Relaxed structures: Au5Sn

In Au5Sn, one Sn atom in 4 was replaced by In, Pb or Bi. All runs used one cell of 24 atoms, in which the atoms and the lattice relaxed.

In substituting for Sn in Au5Sn (R32), 1 in 4, relaxed in r2SCAN+rVV10 (doubtful: the k-mesh, or the interpolation on it, may be too coarse):
{"group": "R32", "cell": {"a": 10.2, "c": 14.376}, "sites": [["Au", "6c", 0, 0, 0.331], ["Au", "9e", 0, 0.1653, 0.5], ["Au", "9e", 0, 0.6647, 0.5], ["Au", "18f", 0.0015, 0.501, 0.6689], ["Au", "18f", 0.0019, 0.1678, 0.834], ["In", "3a", 0, 0, 0], ["Sn", "9d", 0, 0.499, 0]]}

In substituting for Sn in Au5Sn (R32), 1 in 4, relaxed in HSE06 (doubtful: the k-mesh, or the interpolation on it, may be too coarse):
{"group": "R32", "cell": {"a": 10.267, "c": 14.449}, "sites": [["Au", "6c", 0, 0, 0.3312], ["Au", "9e", 0, 0.1652, 0.5], ["Au", "9e", 0, 0.6646, 0.5], ["Au", "18f", 0.0013, 0.501, 0.6688], ["Au", "18f", 0.0015, 0.1677, 0.8337], ["In", "3a", 0, 0, 0], ["Sn", "9d", 0, 0.4985, 0]]}

Pb substituting for Sn in Au5Sn (R32), 1 in 4, relaxed in r2SCAN (doubtful: the k-mesh, or the interpolation on it, may be too coarse):
{"group": "R32", "cell": {"a": 10.365, "c": 14.42}, "sites": [["Au", "6c", 0, 0, 0.3292], ["Au", "9e", 0, 0.16, 0.5], ["Au", "9e", 0, 0.6484, 0.5], ["Au", "18f", 0.0041, 0.5002, 0.3276], ["Au", "18f", 0.0076, 0.1769, 0.1705], ["Pb", "3a", 0, 0, 0], ["Sn", "9d", 0, 0.5059, 0]]}

Pb substituting for Sn in Au5Sn (R32), 1 in 4, relaxed in r2SCAN+rVV10 (doubtful: the k-mesh, or the interpolation on it, may be too coarse):
{"group": "R32", "cell": {"a": 10.284, "c": 14.356}, "sites": [["Au", "6c", 0, 0, 0.3298], ["Au", "9e", 0, 0.1613, 0.5], ["Au", "9e", 0, 0.6544, 0.5], ["Au", "18f", 0.0037, 0.5008, 0.3285], ["Au", "18f", 0.0042, 0.1739, 0.1699], ["Pb", "3a", 0, 0, 0], ["Sn", "9d", 0, 0.5035, 0]]}

Pb substituting for Sn in Au5Sn (R32), 1 in 4, relaxed in HSE06 (doubtful: the k-mesh, or the interpolation on it, may be too coarse):
{"group": "R32", "cell": {"a": 10.339, "c": 14.449}, "sites": [["Au", "6c", 0, 0, 0.3301], ["Au", "9e", 0, 0.1622, 0.5], ["Au", "9e", 0, 0.6577, 0.5], ["Au", "18f", 0.0024, 0.1725, 0.1695], ["Au", "18f", 0.0037, 0.5014, 0.3291], ["Pb", "3a", 0, 0, 0], ["Sn", "9d", 0, 0.5021, 0]]}

Bi substituting for Sn in Au5Sn (R32), 1 in 4, relaxed in r2SCAN (doubtful: the k-mesh, or the interpolation on it, may be too coarse):
{"group": "R32", "cell": {"a": 10.381, "c": 14.398}, "sites": [["Au", "6c", 0, 0, 0.3296], ["Au", "9e", 0, 0.16, 0.5], ["Au", "9e", 0, 0.6493, 0.5], ["Au", "18f", 0.0051, 0.5002, 0.3282], ["Au", "18f", 0.0076, 0.1769, 0.1704], ["Bi", "3a", 0, 0, 0], ["Sn", "9d", 0, 0.5063, 0]]}

Bi substituting for Sn in Au5Sn (R32), 1 in 4, relaxed in PBEsol (doubtful: the k-mesh, or the interpolation on it, may be too coarse):
{"group": "R32", "cell": {"a": 10.255, "c": 14.305}, "sites": [["Au", "6c", 0, 0, 0.3293], ["Au", "9e", 0, 0.1611, 0.5], ["Au", "9e", 0, 0.6555, 0.5], ["Au", "18f", 0.0027, 0.1733, 0.1696], ["Au", "18f", 0.0045, 0.5011, 0.3284], ["Bi", "3a", 0, 0, 0], ["Sn", "9d", 0, 0.5034, 0]]}

Bi substituting for Sn in Au5Sn (R32), 1 in 4, relaxed in r2SCAN+rVV10 (doubtful: the k-mesh, or the interpolation on it, may be too coarse):
{"group": "R32", "cell": {"a": 10.301, "c": 14.334}, "sites": [["Au", "6c", 0, 0, 0.3301], ["Au", "9e", 0, 0.1612, 0.5], ["Au", "9e", 0, 0.6543, 0.5], ["Au", "18f", 0.0044, 0.1743, 0.1701], ["Au", "18f", 0.0047, 0.501, 0.3288], ["Bi", "3a", 0, 0, 0], ["Sn", "9d", 0, 0.5041, 0]]}

Bi substituting for Sn in Au5Sn (R32), 1 in 4, relaxed in HSE06 (doubtful: the k-mesh, or the interpolation on it, may be too coarse):
{"group": "R32", "cell": {"a": 10.354, "c": 14.433}, "sites": [["Au", "6c", 0, 0, 0.3305], ["Au", "9e", 0, 0.162, 0.5], ["Au", "9e", 0, 0.6575, 0.5], ["Au", "18f", 0.0028, 0.1728, 0.1698], ["Au", "18f", 0.0045, 0.5013, 0.3293], ["Bi", "3a", 0, 0, 0], ["Sn", "9d", 0, 0.503, 0]]}
